Relaxed structures: MgTi2O5

Biaxial strain was applied to MgTi2O5 in the (100) plane. Positive strain is tensile. The atoms and the rest of the lattice relaxed, so that the only stress is the imposed one.

MgTi2O5 (Cmcm), -2% biaxial strain in the (100) plane, relaxed in r2SCAN (VASP):
{"group": "Cmcm", "cell": {"a": 3.799, "b": 9.534, "c": 9.803}, "sites": [["Mg", "4c", 0, 0.1996, 0.75], ["O", "4c", 0, 0.2223, 0.25], ["O", "8f", 0, 0.047, 0.615], ["O", "8f", 0, 0.3161, 0.5627], ["Ti", "8f", 0, 0.1353, 0.0663]]}

MgTi2O5 (Cmcm), -2% biaxial strain in the (100) plane, relaxed in PBEsol (Quantum ESPRESSO):
{"group": "Cmcm", "cell": {"a": 3.789, "b": 9.521, "c": 9.798}, "sites": [["Mg", "4c", 0, 0.2006, 0.75], ["O", "4c", 0, 0.2201, 0.25], ["O", "8f", 0, 0.0466, 0.6149], ["O", "8f", 0, 0.3167, 0.5617], ["Ti", "8f", 0, 0.135, 0.0657]]}

MgTi2O5 (Cmcm), -1% biaxial strain in the (100) plane, relaxed in r2SCAN (VASP):
{"group": "Cmcm", "cell": {"a": 3.769, "b": 9.631, "c": 9.903}, "sites": [["Mg", "4c", 0, 0.1978, 0.75], ["O", "4c", 0, 0.2198, 0.25], ["O", "8f", 0, 0.0469, 0.6141], ["O", "8f", 0, 0.3147, 0.5626], ["Ti", "8f", 0, 0.1343, 0.0666]]}

MgTi2O5 (Cmcm), -1% biaxial strain in the (100) plane, relaxed in PBEsol (Quantum ESPRESSO):
{"group": "Cmcm", "cell": {"a": 3.757, "b": 9.618, "c": 9.898}, "sites": [["Mg", "4c", 0, 0.1987, 0.75], ["O", "4c", 0, 0.2177, 0.25], ["O", "8f", 0, 0.0465, 0.614], ["O", "8f", 0, 0.3151, 0.5617], ["Ti", "8f", 0, 0.134, 0.0661]]}

MgTi2O5 (Cmcm), +1% biaxial strain in the (100) plane, relaxed in r2SCAN (VASP):
{"group": "Cmcm", "cell": {"a": 3.708, "b": 9.825, "c": 10.103}, "sites": [["Mg", "4c", 0, 0.1946, 0.75], ["O", "4c", 0, 0.2155, 0.25], ["O", "8f", 0, 0.0468, 0.6124], ["O", "8f", 0, 0.3124, 0.5625], ["Ti", "8f", 0, 0.1321, 0.0673]]}

MgTi2O5 (Cmcm), +1% biaxial strain in the (100) plane, relaxed in PBEsol (Quantum ESPRESSO):
{"group": "Cmcm", "cell": {"a": 3.696, "b": 9.813, "c": 10.098}, "sites": [["Mg", "4c", 0, 0.1956, 0.75], ["O", "4c", 0, 0.2133, 0.25], ["O", "8f", 0, 0.0465, 0.6122], ["O", "8f", 0, 0.3127, 0.5616], ["Ti", "8f", 0, 0.1317, 0.0668]]}

MgTi2O5 (Cmcm), +2% biaxial strain in the (100) plane, relaxed in r2SCAN (VASP):
{"group": "Cmcm", "cell": {"a": 3.679, "b": 9.923, "c": 10.203}, "sites": [["Mg", "4c", 0, 0.1935, 0.75], ["O", "4c", 0, 0.2136, 0.25], ["O", "8f", 0, 0.0468, 0.6116], ["O", "8f", 0, 0.3117, 0.5624], ["Ti", "8f", 0, 0.1309, 0.0677]]}

MgTi2O5 (Cmcm), +2% biaxial strain in the (100) plane, relaxed in PBEsol (Quantum ESPRESSO):
{"group": "Cmcm", "cell": {"a": 3.666, "b": 9.91, "c": 10.198}, "sites": [["Mg", "4c", 0, 0.1945, 0.75], ["O", "4c", 0, 0.2113, 0.25], ["O", "8f", 0, 0.0466, 0.6114], ["O", "8f", 0, 0.3119, 0.5617], ["Ti", "8f", 0, 0.1305, 0.0673]]}

MgTi2O5 (Cmcm), +2% biaxial strain in the (100) plane, other dimensions held, relaxed in r2SCAN (VASP):
{"group": "Cmcm", "cell": {"a": 3.738, "b": 9.923, "c": 10.203}, "sites": [["Mg", "4c", 0, 0.1942, 0.75], ["O", "4c", 0, 0.2143, 0.25], ["O", "8f", 0, 0.0462, 0.6115], ["O", "8f", 0, 0.3122, 0.5624], ["Ti", "8f", 0, 0.1318, 0.0673]]}

MgTi2O5 (Cmcm), +2% biaxial strain in the (100) plane, other dimensions held, relaxed in PBEsol (Quantum ESPRESSO):
{"group": "Cmcm", "cell": {"a": 3.727, "b": 9.91, "c": 10.198}, "sites": [["Mg", "4c", 0, 0.1953, 0.75], ["O", "4c", 0, 0.212, 0.25], ["O", "8f", 0, 0.0459, 0.6112], ["O", "8f", 0, 0.3125, 0.5616], ["Ti", "8f", 0, 0.1315, 0.0669]]}
